Relaxed structures: TiSnS2Te2

One point defect at a time was put into TiSnS2Te2: S vacancy (next to 3 Ti); Ti vacancy; Te vacancy (next to 3 Ti). The perfect cell has 24 atoms. Its lattice was held, and the atoms relaxed.

TiSnS2Te2 (P3m1), relaxed in PBE+D3(BJ) (VASP):
{"group": "P3m1", "cell": {"a": 3.66, "c": 12.624}, "sites": [["S", "1a", 0, 0, 0.7521], ["S", "1b", "1/3", "2/3", 0.9739], ["Sn", "1a", 0, 0, 0.0913], ["Te", "1b", "1/3", "2/3", 0.5134], ["Te", "1c", "2/3", "1/3", 0.2583], ["Ti", "1c", "2/3", "1/3", 0.6609]]}

TiSnS2Te2 (P3m1), relaxed in LDA (CP2K):
{"group": "P3m1", "cell": {"a": 3.658, "c": 12.555}, "sites": [["S", "1a", 0, 0, 0.0259], ["S", "1b", "1/3", "2/3", 0.2456], ["Sn", "1b", "1/3", "2/3", 0.9105], ["Te", "1a", 0, 0, 0.4801], ["Te", "1c", "2/3", "1/3", 0.7532], ["Ti", "1c", "2/3", "1/3", 0.3345]]}

A neutral S vacancy (next to 3 Ti) in TiSnS2Te2 (P3m1), 24-atom cell, relaxed in r2SCAN+D3(BJ) (VASP):
{"group": "P3m1", "cell": {"a": 7.471, "c": 12.744}, "sites": [["S", "1c", "2/3", "1/3", 0.0176], ["S", "3d", 0.1661, 0.3321, 0.0185], ["S", "3d", 0.5001, 0.0002, 0.2465], ["Sn", "1a", 0, 0, 0.9057], ["Sn", "3d", 0.5003, 0.0006, 0.9047], ["Te", "1b", "1/3", "2/3", 0.7532], ["Te", "1c", "2/3", "1/3", 0.5079], ["Te", "3d", 0.1604, 0.3208, 0.469], ["Te", "3d", 0.3304, 0.1652, 0.7544], ["Ti", "1b", "1/3", "2/3", 0.3428], ["Ti", "3d", 0.3943, 0.1971, 0.3484]]}

A neutral S vacancy (next to 3 Ti) in TiSnS2Te2 (P3m1), 24-atom cell, relaxed in PBE+D3(BJ) (VASP):
{"group": "P3m1", "cell": {"a": 7.32, "c": 12.624}, "sites": [["S", "1c", "2/3", "1/3", 0.0212], ["S", "3d", 0.1699, 0.3398, 0.0261], ["S", "3d", 0.5002, 0.0005, 0.2454], ["Sn", "1a", 0, 0, 0.9174], ["Sn", "3d", 0.5002, 0.0004, 0.9034], ["Te", "1b", "1/3", "2/3", 0.7308], ["Te", "1c", "2/3", "1/3", 0.507], ["Te", "3d", 0.1613, 0.3226, 0.4795], ["Te", "3d", 0.3155, 0.1577, 0.7406], ["Ti", "1b", "1/3", "2/3", 0.3435], ["Ti", "3d", 0.3817, 0.1908, 0.349]]}

A neutral S vacancy (next to 3 Ti) in TiSnS2Te2 (P3m1), 24-atom cell, relaxed in LDA (CP2K):
{"group": "P3m1", "cell": {"a": 7.316, "c": 12.555}, "sites": [["S", "1c", "2/3", "1/3", 0.0233], ["S", "3d", 0.1673, 0.3346, 0.0251], ["S", "3d", 0.5004, 0.0007, 0.243], ["Sn", "1a", 0, 0, 0.912], ["Sn", "3d", 0.5004, 0.0008, 0.9077], ["Te", "1b", "1/3", "2/3", 0.7473], ["Te", "1c", "2/3", "1/3", 0.5015], ["Te", "3d", 0.161, 0.322, 0.4718], ["Te", "3d", 0.3273, 0.1637, 0.7506], ["Ti", "1b", "1/3", "2/3", 0.3393], ["Ti", "3d", 0.385, 0.1925, 0.3445]]}

A neutral Ti vacancy in TiSnS2Te2 (P3m1), 24-atom cell, relaxed in r2SCAN+D3(BJ) (VASP):
{"group": "P3m1", "cell": {"a": 7.471, "c": 12.744}, "sites": [["S", "1b", "1/3", "2/3", 0.0217], ["S", "1c", "2/3", "1/3", 0.2443], ["S", "3d", 0.1698, 0.3396, 0.2514], ["S", "3d", 0.3323, 0.1662, 0.0211], ["Sn", "1c", "2/3", "1/3", 0.9089], ["Sn", "3d", 0.1669, 0.3338, 0.9087], ["Te", "1a", 0, 0, 0.7568], ["Te", "1b", "1/3", "2/3", 0.4791], ["Te", "3d", 0.0006, 0.5003, 0.7581], ["Te", "3d", 0.394, 0.197, 0.4847], ["Ti", "3d", 0.0125, 0.5063, 0.3258]]}

A neutral Ti vacancy in TiSnS2Te2 (P3m1), 24-atom cell, relaxed in PBE+D3(BJ) (VASP):
{"group": "P3m1", "cell": {"a": 7.32, "c": 12.624}, "sites": [["S", "1b", "1/3", "2/3", 0.0275], ["S", "1c", "2/3", "1/3", 0.2445], ["S", "3d", 0.1672, 0.3345, 0.2509], ["S", "3d", 0.3298, 0.1649, 0.0258], ["Sn", "1c", "2/3", "1/3", 0.9111], ["Sn", "3d", 0.1675, 0.335, 0.9088], ["Te", "1a", 0, 0, 0.7436], ["Te", "1b", "1/3", "2/3", 0.4857], ["Te", "3d", 0.3771, 0.1885, 0.4895], ["Te", "3d", 0.5005, 0.001, 0.7454], ["Ti", "3d", 0.0119, 0.506, 0.3288]]}

A neutral Ti vacancy in TiSnS2Te2 (P3m1), 24-atom cell, relaxed in LDA (CP2K):
{"group": "P3m1", "cell": {"a": 7.316, "c": 12.555}, "sites": [["S", "1b", "1/3", "2/3", 0.0299], ["S", "1c", "2/3", "1/3", 0.2411], ["S", "3d", 0.1701, 0.3403, 0.2465], ["S", "3d", 0.3322, 0.1661, 0.0279], ["Sn", "1c", "2/3", "1/3", 0.9131], ["Sn", "3d", 0.1673, 0.3346, 0.9134], ["Te", "1a", 0, 0, 0.7544], ["Te", "1b", "1/3", "2/3", 0.479], ["Te", "3d", 0.0011, 0.5006, 0.7536], ["Te", "3d", 0.3796, 0.1898, 0.4821], ["Ti", "3d", 0.0115, 0.5057, 0.3239]]}

A neutral Te vacancy (next to 3 Ti) in TiSnS2Te2 (P3m1), 24-atom cell, relaxed in r2SCAN+D3(BJ) (VASP):
{"group": "P3m1", "cell": {"a": 7.471, "c": 12.744}, "sites": [["S", "1b", "1/3", "2/3", 0.0179], ["S", "1c", "2/3", "1/3", 0.2344], ["S", "3d", 0.1732, 0.3465, 0.2624], ["S", "3d", 0.3303, 0.1651, 0.0174], ["Sn", "1c", "2/3", "1/3", 0.9045], ["Sn", "3d", 0.1669, 0.3337, 0.904], ["Te", "1a", 0, 0, 0.7531], ["Te", "3d", 0.0012, 0.5006, 0.7532], ["Te", "3d", 0.3365, 0.1682, 0.4822], ["Ti", "1a", 0, 0, 0.3425], ["Ti", "3d", 0.5156, 0.0312, 0.3343]]}

A neutral Te vacancy (next to 3 Ti) in TiSnS2Te2 (P3m1), 24-atom cell, relaxed in PBE+D3(BJ) (VASP):
{"group": "P3m1", "cell": {"a": 7.32, "c": 12.624}, "sites": [["S", "1a", 0, 0, 0.0254], ["S", "1b", "1/3", "2/3", 0.2334], ["S", "3d", 0.3217, 0.1609, 0.2586], ["S", "3d", 0.5002, 0.0004, 0.0241], ["Sn", "1b", "1/3", "2/3", 0.9052], ["Sn", "3d", 0.3327, 0.1664, 0.9072], ["Te", "1c", "2/3", "1/3", 0.7395], ["Te", "3d", 0.0023, 0.5011, 0.4886], ["Te", "3d", 0.1641, 0.3283, 0.74], ["Ti", "1c", "2/3", "1/3", 0.3433], ["Ti", "3d", 0.1811, 0.3621, 0.337]]}

A neutral Te vacancy (next to 3 Ti) in TiSnS2Te2 (P3m1), 24-atom cell, relaxed in LDA (CP2K):
{"group": "P3m1", "cell": {"a": 7.316, "c": 12.555}, "sites": [["S", "1a", 0, 0, 0.0252], ["S", "1b", "1/3", "2/3", 0.2313], ["S", "3d", 0.3217, 0.1609, 0.2562], ["S", "3d", 0.5013, 0.0027, 0.0247], ["Sn", "1b", "1/3", "2/3", 0.9102], ["Sn", "3d", 0.3326, 0.1663, 0.9089], ["Te", "1c", "2/3", "1/3", 0.7485], ["Te", "3d", 0.0032, 0.5016, 0.4813], ["Te", "3d", 0.1669, 0.3338, 0.7508], ["Ti", "1c", "2/3", "1/3", 0.339], ["Ti", "3d", 0.1809, 0.3617, 0.3312]]}
